Relaxed structures: In2O3

In In2O3, every In atom was replaced by Al, Ga, Y or La. Each began in the structure of In2O3, and the atoms and the lattice relaxed within its symmetry.

Y2O3 (Pbcn), relaxed in LDA (CP2K):
{"group": "Pbcn", "cell": {"a": 8.189, "b": 5.677, "c": 5.773}, "sites": [["O", "4c", 0, 0.0408, 0.25], ["O", "8d", 0.1481, 0.3904, 0.8969], ["Y", "8d", 0.1154, 0.2475, 0.5277]]}

Y2O3 (Pbcn), held on the lattice of In2O3, relaxed in LDA (CP2K):
{"group": "Pbcn", "cell": {"a": 7.928, "b": 5.502, "c": 5.581}, "sites": [["O", "4c", 0, 0.043, 0.25], ["O", "8d", 0.1467, 0.3909, 0.8966], ["Y", "8d", 0.1185, 0.2467, 0.5297]]}
